Relaxed structures: GeSSe

One point defect at a time was put into a sheet of GeSSe: S vacancy; S-on-Se antisite. The perfect cell has 36 atoms. Its lattice was held, and the atoms relaxed.

A sheet of GeSSe, relaxed in LDA (CP2K):
36
Lattice="-10.363 5.9831 0 0 -11.9662 0 0 0 15.8293" pbc="T T F"
Se -3.454 -7.977 6.482
Se 0 -7.977 6.482
Se -8.636 -4.986 6.482
Se -5.182 -4.986 6.482
Se -1.727 -4.986 6.482
Se -6.909 -1.994 6.482
Se -3.454 -1.994 6.482
Se 0 -1.994 6.482
Se -8.636 0.997 6.482
Se -5.182 0.997 6.482
Se -1.727 0.997 6.482
Se -6.909 3.989 6.482
Ge 0 -9.972 8.008
Ge -5.182 -6.98 8.008
Ge -1.727 -6.98 8.008
Ge -6.909 -3.989 8.008
Ge -3.454 -3.989 8.008
Ge 0 -3.989 8.008
Ge -8.636 -0.997 8.008
Ge -5.182 -0.997 8.008
Ge -1.727 -0.997 8.008
Ge -6.909 1.994 8.008
Ge -3.454 1.994 8.008
Ge -8.636 4.986 8.008
S -1.727 -8.975 9.368
S -6.909 -5.983 9.368
S -3.454 -5.983 9.368
S 0 -5.983 9.368
S -8.636 -2.992 9.368
S -5.182 -2.992 9.368
S -1.727 -2.992 9.368
S -6.909 0 9.368
S -3.454 0 9.368
S 0 0 9.368
S -8.636 2.992 9.368
S -5.182 2.992 9.368

A neutral S vacancy in a sheet of GeSSe, 36-atom cell, spin-polarized, relaxed in PBE (GPAW):
35
Lattice="-10.615 6.1286 0 0 -12.2572 0 0 0 15.8293" pbc="T T F"
Se 0 -8.044 6.372
Se -3.648 -2.106 6.372
Se -6.967 4.022 6.372
Se -3.494 -8.192 6.483
Se -5.348 -5.136 6.483
Se -1.774 -5.058 6.483
Se -7.122 -2.063 6.483
Se -5.267 0.993 6.483
Se -8.841 1.071 6.483
Se -8.899 -5.138 6.574
Se 0 -1.981 6.574
Se -1.716 0.991 6.574
Ge 0 -9.92 7.871
Ge -2.024 -1.169 7.871
Ge -8.591 4.96 7.871
Ge -5.243 -7.173 8.005
Ge -1.782 -7.083 8.005
Ge -3.59 -4.131 8.005
Ge -8.833 -0.954 8.005
Ge -5.372 -1.044 8.005
Ge -7.025 1.998 8.005
Ge -7.101 -4.1 8.05
Ge 0 -4.057 8.05
Ge -3.514 2.029 8.05
S -1.716 -9.183 9.397
S -7.095 -6.18 9.397
S -3.538 -6.129 9.412
S 0 -6.102 9.396
S -8.899 -3.054 9.397
S -5.331 -3.078 9.396
S -1.805 -3.023 9.397
S -3.52 -0.051 9.397
S -7.077 0 9.412
S -8.81 3.105 9.397
S -5.284 3.051 9.396

A neutral S vacancy in a sheet of GeSSe, 36-atom cell, spin-polarized, relaxed in LDA (CP2K):
35
Lattice="-10.363 5.9831 0 0 -11.9662 0 0 0 15.8293" pbc="T T F"
Se 0 -7.873 6.41
Se -3.545 -2.047 6.41
Se -6.818 3.936 6.41
Se -3.415 -7.997 6.497
Se -5.218 -5.01 6.497
Se -1.73 -4.942 6.497
Se -6.948 -2.014 6.497
Se -8.633 1.041 6.497
Se -5.145 0.973 6.497
Se -8.682 -5.013 6.578
Se 0 -1.941 6.578
Se -1.681 0.97 6.578
Ge 0 -9.715 7.887
Ge -1.95 -1.126 7.887
Ge -8.413 4.858 7.887
Ge -5.125 -7.001 8.001
Ge -1.738 -6.921 8.001
Ge -6.929 -4 8.045
Ge -3.5 -4.027 8.001
Ge 0 -3.966 8.045
Ge -5.238 -1.018 8.001
Ge -8.625 -0.938 8.001
Ge -6.863 1.956 8.001
Ge -3.435 1.983 8.045
S -1.677 -8.966 9.379
S -6.926 -6.031 9.379
S -3.454 -5.983 9.385
S 0 -5.959 9.376
S -8.686 -2.983 9.379
S -5.202 -3.003 9.376
S -1.76 -2.952 9.379
S -6.909 0 9.385
S -3.437 -0.048 9.379
S -8.603 3.031 9.379
S -5.161 2.98 9.376

A neutral S-on-Se antisite in a sheet of GeSSe, 36-atom cell, relaxed in PBE (GPAW):
36
Lattice="-10.615 6.1286 0 0 -12.2572 0 0 0 15.8293" pbc="T T F"
Se -3.518 -8.195 6.474
Se -0.021 -8.195 6.474
Se -8.876 -5.113 6.474
Se -5.308 -5.107 6.464
Se -1.769 -5.106 6.462
Se -7.077 -2.043 6.462
Se -3.528 -2.013 6.474
Se -0.01 -2.013 6.474
Se -8.846 1.021 6.464
Se -5.277 1.015 6.474
Se -7.076 4.085 6.462
S -1.769 1.021 6.65
Ge -0.029 -10.231 8.012
Ge -5.3 -7.159 7.99
Ge -1.769 -7.145 7.999
Ge -7.088 -4.088 7.99
Ge -3.534 -4.075 7.99
Ge -0.004 -4.075 7.99
Ge -8.853 -1.031 7.99
Ge -5.312 -1.024 7.999
Ge -1.769 -0.988 8.012
Ge -7.065 2.041 7.99
Ge -3.509 2.026 8.012
Ge -8.841 5.105 7.999
S -1.769 -9.187 9.397
S -7.074 -6.128 9.369
S -3.54 -6.126 9.369
S -8.844 -3.063 9.374
S -5.309 -3.067 9.369
S -1.769 -3.066 9.374
S -10.613 0.003 9.369
S -7.08 0 9.369
S -3.544 -0.003 9.397
S -8.845 3.062 9.369
S -5.309 3.065 9.374
S -10.61 6.126 9.397

A neutral S-on-Se antisite in a sheet of GeSSe, 36-atom cell, relaxed in LDA (CP2K):
36
Lattice="-10.363 5.9831 0 0 -11.9662 0 0 0 15.8293" pbc="T T F"
Se -3.434 -8.002 6.489
Se -0.02 -8.002 6.489
Se -8.667 -4.991 6.489
Se -5.182 -4.986 6.479
Se -1.727 -4.984 6.478
Se -6.91 -1.995 6.478
Se -3.443 -1.965 6.489
Se -0.011 -1.965 6.489
Se -8.636 0.997 6.479
Se -5.15 0.992 6.489
Se -6.907 3.988 6.478
S -1.727 0.997 6.668
Ge -0.028 -9.988 8.014
Ge -5.173 -6.989 7.989
Ge -1.727 -6.975 7.999
Ge -6.92 -3.992 7.989
Ge -3.451 -3.977 7.989
Ge -0.003 -3.977 7.989
Ge -8.644 -1.005 7.989
Ge -5.186 -1 7.999
Ge -1.727 -0.964 8.014
Ge -6.897 1.991 7.989
Ge -3.426 1.978 8.014
Ge -8.632 4.983 7.999
S -1.727 -8.969 9.383
S -6.903 -5.982 9.352
S -3.458 -5.978 9.352
S -8.634 -2.991 9.358
S -5.184 -2.997 9.352
S -1.727 -2.993 9.358
S -10.359 0.005 9.352
S -6.915 0.001 9.352
S -3.46 -0.003 9.383
S -8.634 2.986 9.352
S -5.183 2.992 9.358
S -10.358 5.98 9.383
